Relaxed structures: BiSbSeTe2

In a sheet of BiSbSeTe2, every Bi atom was replaced by Sc or Ga. Each began in the structure of BiSbSeTe2, and the atoms and the in-plane lattice relaxed within its symmetry.

A sheet of BiSbSeTe2, relaxed in PBE (CP2K):
10
Lattice="7.4637 0 0 0 4.304 0 0 0 20.1873" pbc="T T F"
Te 5.043 0 6.471
Te 1.182 2.152 6.513
Bi 3.741 2.152 8.244
Sb 7.452 0 8.266
Se 2.487 0 10.094
Se 6.219 2.152 10.094
Sb 4.986 0 11.922
Bi 1.234 2.152 11.943
Te 7.395 0 13.716
Te 3.792 2.152 13.674

A sheet of ScSbSeTe2, relaxed in PBEsol (VASP):
10
Lattice="7.0938 0 0 0 4.0349 0 0 0 19.8149" pbc="T T F"
Te 1.416 2.017 6.432
Te 4.586 0 6.578
Sb 7.087 0 7.949
Sc 3.618 2.017 8.38
Se 2.364 0 9.907
Se 5.911 2.017 9.907
Sc 1.11 2.017 11.435
Sb 4.734 0 11.866
Te 0.142 0 13.237
Te 3.312 2.017 13.383

A sheet of ScSbSeTe2, relaxed in PBE (CP2K):
10
Lattice="7.2324 0 0 0 4.1209 0 0 0 19.8149" pbc="T T F"
Te 1.437 2.06 6.392
Te 4.687 0 6.547
Sb 0.003 0 7.926
Sc 3.695 2.06 8.341
Se 2.41 0 9.907
Se 6.026 2.06 9.907
Sc 1.125 2.06 11.474
Sb 4.817 0 11.889
Te 0.133 0 13.268
Te 3.383 2.06 13.423

A sheet of GaSbSeTe2, unstable to distortion according to a learned potential, relaxed in PBEsol (VASP):
10
Lattice="7.0289 0 0 0 3.9463 0 0 0 19.6663" pbc="T T F"
Te 1.315 1.973 6.389
Te 4.535 0 6.574
Sb 7.019 0 8.039
Ga 3.502 1.973 8.163
Se 2.342 0 9.833
Se 5.857 1.973 9.833
Ga 1.183 1.973 11.504
Sb 4.694 0 11.627
Te 0.149 0 13.092
Te 3.37 1.973 13.277

A sheet of GaSbSeTe2, unstable to distortion according to a learned potential, relaxed in PBE (CP2K):
10
Lattice="7.1865 0 0 0 4.0694 0 0 0 19.6663" pbc="T T F"
Te 1.306 2.035 6.352
Te 4.653 0 6.529
Sb 7.176 0 8.036
Ga 3.564 2.035 8.081
Se 2.395 0 9.833
Se 5.988 2.035 9.833
Sb 4.8 0 11.63
Ga 1.226 2.035 11.585
Te 0.137 0 13.137
Te 3.484 2.035 13.314
